Relaxed structures: LiNbO3

In LiNbO3 at 6 GPa, every Li atom was replaced by K or Cu. Each began in the structure of LiNbO3, and the atoms and the lattice relaxed at 6 GPa within its symmetry.

KNbO3 (Pm-3m), at 6 GPa, relaxed in PBEsol (VASP):
{"group": "Pm-3m", "cell": {"a": 3.947}, "sites": [["K", "1b", 0.5, 0.5, 0.5], ["Nb", "1a", 0, 0, 0], ["O", "3d", 0, 0, 0.5]]}

CuNbO3 (R-3c), at 6 GPa, relaxed in PBEsol (VASP):
{"group": "R-3c", "cell": {"a": 5.117, "c": 14.073}, "sites": [["Cu", "6a", 0, 0, 0.25], ["Nb", "6b", 0, 0, 0], ["O", "18e", 0, 0.3783, 0.25]]}
